Relaxed structures: PbGaBO4

One point defect at a time was put into PbGaBO4: B vacancy; Ga vacancy. The perfect cell has 28 atoms. Its lattice was held, and the atoms relaxed.

A neutral B vacancy in PbGaBO4 (Pnma), 28-atom cell, spin-polarized, relaxed in r2SCAN (VASP):
27
Lattice="0 -5.9174 0 -7.0471 0 0 0 0 -8.2605" pbc="T T T"
O -0.848 -4.438 -7.355
O -1.125 -1.479 -7.373
Pb -3.207 -4.438 -7.053
O -5.64 -5.899 -6.936
O -5.64 -2.977 -6.936
B -1.958 -1.479 -6.264
O -2.376 -2.67 -5.712
O -2.376 -0.288 -5.712
Pb -6.55 -4.438 -5.376
O -4.239 -4.438 -5.001
O -4.807 -1.479 -4.715
Ga -3.491 -2.957 -4.072
Ga -3.491 -0.001 -4.072
O -2.256 -4.438 -3.379
O -2.753 -1.479 -3.127
Pb -0.441 -1.479 -2.997
O -4.691 -5.64 -2.49
O -4.691 -3.236 -2.49
B -1.578 -4.438 -2.18
B -5.093 -4.438 -1.945
O -1.232 -5.643 -1.604
O -1.232 -3.233 -1.604
Pb -4.031 -1.479 -1.062
O -6.374 -1.479 -0.975
O -5.886 -4.438 -0.822
Ga -0.06 -5.906 -0.031
Ga -0.06 -2.971 -0.031

A neutral B vacancy in PbGaBO4 (Pnma), 28-atom cell, spin-polarized, relaxed in PBEsol (VASP):
27
Lattice="0 -5.9164 0 -6.9589 0 0 0 0 -8.3107" pbc="T T T"
O -0.957 -4.437 -7.461
O -1.168 -1.479 -7.475
Pb -3.397 -4.437 -7.046
O -5.613 -5.836 -6.924
O -5.613 -3.038 -6.924
B -1.998 -1.479 -6.357
O -2.417 -2.675 -5.799
O -2.417 -0.283 -5.799
Pb -6.579 -4.437 -5.451
O -4.266 -4.437 -4.971
O -4.787 -1.479 -4.541
Ga -3.463 -2.944 -4.108
Ga -3.463 -0.015 -4.108
O -2.171 -4.437 -3.466
O -2.616 -1.479 -3.208
Pb -0.294 -1.479 -2.984
O -4.529 -5.64 -2.442
O -4.529 -3.235 -2.442
B -1.507 -4.437 -2.252
B -4.968 -4.437 -1.92
O -1.165 -5.648 -1.666
O -1.165 -3.227 -1.666
Pb -3.852 -1.479 -1.085
O -6.227 -1.479 -0.949
O -5.816 -4.437 -0.849
Ga -0.037 -5.896 -0.019
Ga -0.037 -2.978 -0.019

A neutral Ga vacancy in PbGaBO4 (Pnma), 28-atom cell, spin-polarized, relaxed in r2SCAN (VASP):
27
Lattice="0 -5.9174 0 -7.0471 0 0 0 0 -8.2605" pbc="T T T"
O -0.783 -4.499 -7.453
O -1.419 -1.742 -7.538
Pb -3.09 -4.571 -7.153
O -5.505 -0.464 -6.839
O -5.944 -2.783 -6.575
B -2.016 -1.625 -6.327
B -5.408 -1.615 -6.088
O -2.34 -0.387 -5.768
O -2.368 -2.797 -5.679
Pb -6.569 -4.766 -5.557
O -4.294 -4.493 -5.071
O -4.784 -1.533 -4.856
Ga -3.524 -2.959 -4.13
Ga -3.524 0 -4.13
O -2.263 -4.385 -3.405
O -2.753 -1.425 -3.19
Pb -0.478 -1.152 -2.703
O -4.679 -3.12 -2.582
O -4.707 -5.53 -2.493
B -1.639 -4.302 -2.172
B -5.031 -4.293 -1.934
O -1.104 -3.134 -1.685
O -1.542 -5.454 -1.422
Pb -3.957 -1.346 -1.107
O -6.264 -1.418 -0.807
O -5.628 -4.175 -0.722
Ga 0 -2.959 0

A neutral Ga vacancy in PbGaBO4 (Pnma), 28-atom cell, spin-polarized, relaxed in PBEsol (VASP):
27
Lattice="0 -5.9164 0 -6.9589 0 0 0 0 -8.3107" pbc="T T T"
O -1.598 -1.804 -7.702
O -0.747 -4.536 -7.562
Pb -3.008 -4.595 -7.192
O -5.36 -0.468 -6.889
O -5.985 -2.741 -6.546
B -2.047 -1.656 -6.418
B -5.356 -1.604 -6.099
O -2.282 -0.411 -5.818
O -2.342 -2.818 -5.717
Pb -6.537 -4.783 -5.638
O -4.259 -4.496 -5.104
O -4.744 -1.52 -4.854
Ga -3.479 -2.958 -4.155
Ga -3.479 0 -4.155
O -2.215 -4.396 -3.456
O -2.7 -1.421 -3.207
Pb -0.422 -1.133 -2.673
O -4.616 -3.098 -2.594
O -4.677 -5.505 -2.492
B -1.602 -4.313 -2.212
B -4.911 -4.26 -1.893
O -0.974 -3.176 -1.765
O -1.599 -5.448 -1.422
Pb -3.951 -1.321 -1.119
O -6.212 -1.38 -0.749
O -5.36 -4.112 -0.609
Ga 0 -2.958 0
